Trigonal Au2Ga2Se3Te from first principles

Au2Ga2Se3Te was modelled from In2Ga2Se3Te (R3m; itself made from InSe by substitution) by replacing In by Tl, then replacing Tl by Au.

We optimised the atoms and lattice with plane-wave r2SCAN+D3(BJ) in our DFT code, keeping the symmetry. For comparison we relaxed it with rVV10 (VASP) and LDA+SOC (our DFT code).

Computing times, on virtual CPUs of a shared AMD EPYC server
Method | k-points | One run
r2SCAN+D3(BJ) (our DFT code) | 10×10×10 | 2.4 min on 2 CPUs
r2SCAN+D3(BJ) (VASP) | 10×10×10 | not given
rVV10 (VASP) | 10×10×10 | not given
LDA+SOC (our DFT code) | 10×10×10 | 2.1 min on 4 CPUs
r2SCAN+D4 (VASP) | 10×10×10 | not given
MN15-L (VASP) | 10×10×10 | not given
HSE06+D3(BJ) (our DFT code) | 5×5×5 | 64 s on 4 CPUs
HISS (our DFT code) | 5×5×5 | 65 s on 4 CPUs
One run is the wall time to compute the 8-atom cell from scratch, at fixed geometry with those k-points, plus any analysis of its bands, orbitals and charges, which differs between methods.

A machine-learned potential finds that this structure, once disturbed, distorts and gains at least 89 meV per atom. The density of states is a broadened average over interpolated bands, and can be 20% or more from the value at the Fermi level itself.

The crystal is trigonal (R3m). Its primitive cell in extended XYZ format, in Å:
8
Lattice="-4.0374 0 0 2.0187 -3.4965 0 2.0187 1.1655 15.1114" pbc="T T T"
Ga 0 -2.331 12.534
Ga 0 -2.331 14.975
Se 2.019 -1.165 11.519
Se 0 0 8.457
Se 0 0 4.161
Au -2.019 -1.165 4.896
Au 2.019 -1.165 7.722
Te 0 -2.331 1.12

Method | Formation energy (eV/atom) | Volume per atom (Å³) | Density of states at E_F (states/eV per atom)
r2SCAN+D3(BJ) | −0.098 | 26.67 | 0.34
rVV10 | −0.070 | 28.13 | 0.42
LDA+SOC | −0.033 | 25.21 | 0.36

It has no band gap in r2SCAN+D3(BJ), and the states at the Fermi level are mainly Se p and Au d.